Relaxed structures: FeGa2Te4

Hydrostatic pressure was applied to FeGa2Te4. The atoms and the lattice relaxed at each pressure.

FeGa2Te4 (P-42m), at 1.5 GPa, spin-polarized, relaxed in PBE (Quantum ESPRESSO):
{"group": "P-42m", "cell": {"a": 5.903, "c": 6.001}, "sites": [["Fe", "1a", 0, 0, 0], ["Ga", "2f", 0, 0.5, 0.5], ["Te", "4n", 0.2639, 0.2639, 0.7747]]}

FeGa2Te4 (P-42m), at 3 GPa, spin-polarized, relaxed in PBE (Quantum ESPRESSO):
{"group": "P-42m", "cell": {"a": 5.838, "c": 5.913}, "sites": [["Fe", "1a", 0, 0, 0], ["Ga", "2f", 0, 0.5, 0.5], ["Te", "4n", 0.2667, 0.2667, 0.7781]]}

FeGa2Te4 (P-42m), at 6 GPa, spin-polarized, relaxed in PBE (Quantum ESPRESSO):
{"group": "P-42m", "cell": {"a": 5.733, "c": 5.773}, "sites": [["Fe", "1a", 0, 0, 0], ["Ga", "2f", 0, 0.5, 0.5], ["Te", "4n", 0.2708, 0.2708, 0.7835]]}
